Relaxed structures: TiTa2NbCo8

In TiTa2NbCo8, one Ta atom in 6 (next to 12 Co, 3 Ta and 1 Ti) was replaced by Zr or Hf. All runs used one cell of 36 atoms, in which the atoms and the lattice relaxed.

TiTa2NbCo8 (Cm), spin-polarized, relaxed in r2SCAN:
{"group": "Cm", "cell": {"a": 8.255, "b": 4.766, "c": 8.252, "beta": 109.47}, "sites": [["Co", "2a", 0.1873, 0.5, 0.0619], ["Co", "2a", 0.1876, 0, 0.5628], ["Co", "2a", 0.4375, 0, 0.8112], ["Co", "2a", 0.4377, 0.5, 0.314], ["Co", "4b", 0.1872, 0.2503, 0.8115], ["Co", "4b", 0.1879, 0.2502, 0.3138], ["Nb", "2a", 0.4992, 0, 0.4977], ["Ta", "2a", 0.0004, 0, 0.001], ["Ta", "2a", 0.3757, 0, 0.1272], ["Ti", "2a", 0.3745, 0.5, 0.6236]]}

TiTa2NbCo8 (started in Cm), spin-polarized, relaxed in PBEsol (doubtful: it relaxed to a cell whose proportions differ from the given one's by over 8%):
{"group": "R3m", "cell": {"a": 4.682, "c": 22.944}, "sites": [["Co", "3a", 0, 0, 0.3125], ["Co", "3a", 0, 0, 0.8123], ["Co", "9b", 0.0021, 0.501, 0.5631], ["Co", "9b", 0.1685, 0.3371, 0.3954], ["Nb", "3a", 0, 0, 0.496], ["Ta", "3a", 0, 0, 0.0033], ["Ta", "3a", 0, 0, 0.6219], ["Ti", "3a", 0, 0, 0.1286]]}

Zr substituting for Ta (next to 12 Co, 3 Ta and 1 Ti) in TiTa2NbCo8 (Cm), 1 in 6, spin-polarized, relaxed in r2SCAN:
36
Lattice="7.17 -4.1396 0.0002 7.17 4.1397 0.0001 -2.3898 1.3798 7.788" pbc="T T T"
Zr 0 0 0.033
Ta 4.78 0.003 0.006
Ta 9.557 -0.002 0.006
Co 3.585 -2.07 1.464
Co 5.967 -2.05 1.47
Co 8.372 -2.05 1.47
Co 2.411 -0.003 1.472
Co 7.169 0 1.462
Co 11.929 -0.003 1.47
Co 3.585 2.071 1.462
Co 5.962 2.054 1.47
Co 8.378 2.053 1.472
Ti 4.78 -0.003 2.945
Ti 9.562 0.001 2.945
Ti -0.001 0.001 3.005
Co 4.78 -2.76 3.406
Co 2.391 1.382 3.405
Co 7.168 1.378 3.405
Nb 2.395 -1.383 3.896
Nb 7.171 -1.373 3.892
Nb 4.775 2.756 3.892
Co 4.782 -1.379 5.34
Co -1.194 0.689 5.346
Co 1.19 0.695 5.35
Co 3.585 0.681 5.343
Co 5.977 0.683 5.346
Co 8.372 0.695 5.343
Co 10.755 0.688 5.34
Co 2.397 2.762 5.346
Co 7.164 2.761 5.35
Ta 2.34 -1.351 6.766
Ta 7.218 -1.353 6.763
Ta 4.781 2.705 6.763
Co 0.006 -0.004 7.304
Co 4.778 0.005 7.302
Co 9.555 -0.001 7.302

Zr substituting for Ta (next to 12 Co, 3 Ta and 1 Ti) in TiTa2NbCo8 (Cm), 1 in 6, spin-polarized, relaxed in PBEsol (doubtful: it relaxed to a cell whose proportions differ from the given one's by over 8%):
36
Lattice="7.04 -4.0645 -0.0003 7.0399 4.0644 -0.0002 -2.3469 1.355 7.6647" pbc="T T T"
Zr 0.001 -0.001 0.091
Ta 4.694 0.002 0.068
Ta 9.385 -0.002 0.068
Co 3.534 -2.04 1.427
Co 5.835 -2.006 1.433
Co 2.384 0.014 1.441
Co 7.036 0.019 1.42
Co 11.695 0.014 1.433
Co 3.501 2.026 1.42
Co 8.22 1.993 1.441
Co 8.24 -2.007 1.453
Co 5.858 1.996 1.453
Ti -0.014 0.008 3.011
Ti 4.693 -0.016 2.961
Ti 9.4 0.008 2.961
Co 4.711 -2.72 3.347
Co 2.347 1.345 3.348
Co 7.048 1.359 3.348
Nb 2.334 -1.348 3.732
Nb 7.057 -1.34 3.731
Nb 4.688 2.688 3.731
Co 4.69 -1.352 5.254
Co -1.178 0.68 5.272
Co 1.181 0.681 5.284
Co 3.509 0.687 5.297
Co 5.869 0.687 5.279
Co 8.2 0.682 5.296
Co 10.556 0.679 5.254
Co 2.339 2.702 5.279
Co 7.04 2.701 5.284
Ta 2.326 -1.343 6.612
Ta 7.058 -1.345 6.607
Ta 4.694 2.688 6.608
Co 0.025 -0.014 7.189
Co 4.704 0.02 7.186
Co 9.375 -0.019 7.185

Hf substituting for Ta (next to 12 Co, 3 Ta and 1 Ti) in TiTa2NbCo8 (Cm), 1 in 6, spin-polarized, relaxed in r2SCAN:
36
Lattice="7.1632 -4.1357 0.0004 7.1633 4.1358 0.0002 -2.3874 1.3783 7.7827" pbc="T T T"
Hf -0.001 0 0.028
Ta 4.776 0.003 0.009
Ta 9.549 -0.002 0.009
Co 3.58 -2.067 1.462
Co 5.964 -2.056 1.465
Co 8.362 -2.055 1.464
Co 2.401 -0.001 1.464
Co 7.163 -0.002 1.462
Co 11.926 -0.001 1.465
Co 3.583 2.069 1.462
Co 5.961 2.057 1.464
Co 8.365 2.058 1.465
Ti 4.776 -0.001 2.945
Ti 9.552 0 2.945
Ti 0.001 -0.001 2.993
Co 4.773 -2.756 3.405
Co 2.388 1.379 3.402
Co 7.163 1.378 3.402
Nb 2.393 -1.382 3.89
Nb 7.163 -1.376 3.888
Nb 4.773 2.756 3.887
Co 4.778 -1.38 5.346
Co -1.194 0.689 5.348
Co 1.189 0.694 5.347
Co 3.581 0.681 5.341
Co 5.971 0.682 5.343
Co 8.364 0.694 5.342
Co 10.747 0.688 5.346
Co 2.395 2.76 5.342
Co 7.157 2.759 5.348
Ta 2.342 -1.352 6.763
Ta 7.208 -1.354 6.762
Ta 4.777 2.706 6.761
Co 0.001 -0.001 7.299
Co 4.774 0.001 7.298
Co 9.55 0.001 7.298

Hf substituting for Ta (next to 12 Co, 3 Ta and 1 Ti) in TiTa2NbCo8 (Cm), 1 in 6, spin-polarized, relaxed in PBEsol (doubtful: it relaxed to a cell whose proportions differ from the given one's by over 8%):
36
Lattice="7.0373 -4.063 -0.0003 7.0374 4.0632 -0.0001 -2.346 1.3544 7.6612" pbc="T T T"
Hf 0.002 -0.001 0.074
Ta 4.693 0.004 0.068
Ta 9.381 -0.003 0.068
Co 3.531 -2.039 1.423
Co 5.839 -2.014 1.43
Co 2.374 0.013 1.439
Co 7.033 0.017 1.422
Co 11.701 0.014 1.43
Co 3.502 2.027 1.423
Co 8.213 2 1.439
Co 8.232 -2.015 1.451
Co 5.861 2.005 1.451
Ti -0.021 0.012 2.993
Ti 4.691 -0.023 2.954
Ti 9.403 0.012 2.954
Co 4.701 -2.714 3.345
Co 2.35 1.346 3.348
Co 7.047 1.355 3.347
Nb 2.329 -1.345 3.737
Nb 7.058 -1.336 3.737
Nb 4.686 2.682 3.737
Co 4.688 -1.354 5.257
Co -1.179 0.681 5.267
Co 1.179 0.681 5.279
Co 3.508 0.685 5.295
Co 5.866 0.687 5.276
Co 8.198 0.682 5.295
Co 10.554 0.68 5.256
Co 2.338 2.703 5.276
Co 7.037 2.701 5.279
Ta 2.323 -1.341 6.619
Ta 7.057 -1.344 6.614
Ta 4.693 2.687 6.615
Co 0.015 -0.009 7.184
Co 4.703 0.012 7.184
Co 9.379 -0.016 7.184
